Crystal record: CrCo3Ge2O8 (Imma)

The starting structure is that of Co2SiO4 (Imma), with the Co on one of its sites replaced by Cr, and Si replaced by Ge.

VASP relaxed the atoms and the lattice in PBE+U, with PBE PAW potentials (O, Cr_pv, Co, Ge_d), a 520 eV cutoff, Gaussian smearing of 0.05 eV, U = 3.7 eV on Cr d, U = 3.32 eV on Co d and 5×5×5 k-points along the computed cell's own vectors. r2SCAN was run once at that geometry, with no U, from the same starting spins. Its potential for Cr has the 3p shell in the core. The spins are collinear and spin–orbit coupling is left out, so no moment has an orbital part. An atom's moment is the part within a sphere round it, so the atoms' moments needn't add up to the cell's. In a test, such moments on V to Ni lay typically 0.2 to 0.4 μB from measured ordered moments. In a test, a search of spin orders like the one below ended with antiparallel spins for three in four known antiferromagnets, and with parallel ones for seven in eight ferromagnets.

Computing times, on virtual CPUs of a shared Intel Xeon server
Method | k-points | Work | Runs | Total CPU time
PBE+U (VASP) | 5×5×5 | 1 cell of 28 atoms, relaxed | 14 | 140 h
r2SCAN (VASP) | 5×5×5 | 1 cell of 28 atoms, fixed geometry | 1 | 6.6 h
A total includes any relaxation, mostly from another method's geometry, and further runs for band edges, spin states, other properties or references, whose cells and meshes can differ.

In a metal, r2SCAN tends to overstate moments. The PBE+U formation energy is against the pure elements, each relaxed by the same method but with no U on Cr or Co. It includes the fitted corrections of Wang et al. (2021) that the Materials Project uses: −0.687 eV for each O, −1.999 eV for each Cr and −1.638 eV for each Co. In a test on known compounds, such values lay typically 0.05 eV per atom from measured enthalpies, and over 0.18 in one case of ten. It doesn't show whether the crystal is stable against other compounds.

The crystal is orthorhombic (Imma). Its 28-atom cell in POSCAR format:
CrCo3Ge2O8
1.0
-2.9481 5.9874 4.3186
2.9481 -5.9874 4.3186
2.9481 5.9874 -4.3186
O Cr Co Ge
16 2 6 4
Direct
0.8666 0.7426 0.6249
0.1334 0.7583 0.876
0.6177 0.2417 0.8751
0.3823 0.2574 0.624
0.1334 0.2574 0.3751
0.8666 0.2417 0.124
0.3823 0.7583 0.1249
0.6177 0.7426 0.376
0.7537 0.7546 0.9991
0.2463 0.2454 0.0009
0.2555 0.7546 0.5009
0.7445 0.2454 0.4991
0.9596 0.2096 0.75
0.0404 0.7904 0.25
0.484 0.734 0.75
0.516 0.266 0.25
0.2724 0.0224 0.25
0.7276 0.9776 0.75
0.8801 0.5 0.8801
0.1199 0 0.6199
0.1199 0.5 0.1199
0.8801 0 0.3801
0 0 0
0.5 0 0.5
0.4932 0.3767 0.1165
0.5068 0.6233 0.8835
0.7601 0.3767 0.3835
0.2399 0.6233 0.6165

Spin moments in μB, in the same order of atoms:
PBE+U: 0.04 0.04 0.04 0.04 0.04 0.04 0.04 0.04 0.09 0.09 0.09 0.09 0.12 0.12 0.01 0.01 3.31 3.31 2.57 2.57 2.57 2.57 2.72 2.72 0.04 0.04 0.04 0.04
r2SCAN: 0.05 0.05 0.05 0.05 0.05 0.05 0.05 0.05 0.10 0.10 0.10 0.10 0.15 0.15 0.01 0.01 3.12 3.12 2.50 2.50 2.50 2.50 2.62 2.62 0.04 0.04 0.04 0.04

Property | Method and value
Net spin moment of the 28-atom cell | PBE+U gives 24.00 μB, r2SCAN gives 23.19 μB
Formation energy | PBE+U gives −1.724 eV/atom
Volume | PBE+U gives 10.89 Å³ per atom

In PBE+U the state given has parallel spins, and no gap or one of under 0.1 eV. Its spins started with sizes of 4 μB on Cr and 4 μB on Co. The crystal was first relaxed from a start with parallel spins, and one other pattern of signs was then tried at that geometry. The first state is the one given. The other had antiparallel spins that don't cancel, with a net moment of 1.74 μB for this cell, and lay 19 meV per atom of Co or Cr above it. An order that wasn't tried may lie lower. The relaxation kept the symmetry of the atoms and their starting spins. Any distortions of under 0.02 Å were then averaged out. r2SCAN reached another spin state than PBE+U did.